Relaxed structures: DyFe4Cu3O12

One point defect at a time was put into DyFe4Cu3O12: Fe vacancy; Cu vacancy; Li interstitial. The perfect cell has 40 atoms. Its lattice was held, and the atoms relaxed.

DyFe4Cu3O12 (Im-3), spin-polarized, relaxed in PBEsol:
{"group": "Im-3", "cell": {"a": 7.089}, "sites": [["Cu", "6b", 0, 0, 0.5], ["Dy", "2a", 0, 0, 0], ["Fe", "8c", 0.25, 0.25, 0.25], ["O", "24g", 0, 0.1767, 0.3007]]}

A neutral Fe vacancy in DyFe4Cu3O12 (Im-3), 40-atom cell, spin-polarized, relaxed in PBEsol:
{"group": "R-3", "cell": {"a": 10.026, "c": 12.279}, "sites": [["Cu", "18f", 0.0042, 0.5005, 0.2491], ["Dy", "6c", 0, 0, 0.2666], ["Fe", "3a", 0, 0, 0], ["Fe", "9d", 0, 0.5, 0.5], ["Fe", "9e", 0, 0.5, 0], ["O", "18f", 0.0159, 0.8565, 0.909], ["O", "18f", 0.0234, 0.8513, 0.4061], ["O", "18f", 0.0398, 0.7785, 0.2067], ["O", "18f", 0.0436, 0.788, 0.7078]]}

A neutral Cu vacancy in DyFe4Cu3O12 (Im-3), 40-atom cell, spin-polarized, relaxed in PBEsol:
{"group": "Pmmm", "cell": {"a": 7.089, "b": 7.089, "c": 7.089}, "sites": [["Cu", "1b", 0.5, 0, 0], ["Cu", "1d", 0.5, 0, 0.5], ["Cu", "1e", 0, 0.5, 0], ["Cu", "1f", 0.5, 0.5, 0], ["Cu", "1g", 0, 0.5, 0.5], ["Dy", "1a", 0, 0, 0], ["Dy", "1h", 0.5, 0.5, 0.5], ["Fe", "8A", 0.2428, 0.2473, 0.2517], ["O", "4u", 0, 0.18, 0.2903], ["O", "4v", 0.5, 0.3223, 0.2019], ["O", "4w", 0.2998, 0, 0.1775], ["O", "4x", 0.1975, 0.5, 0.3248], ["O", "4y", 0.1793, 0.3043, 0], ["O", "4z", 0.3222, 0.2005, 0.5]]}
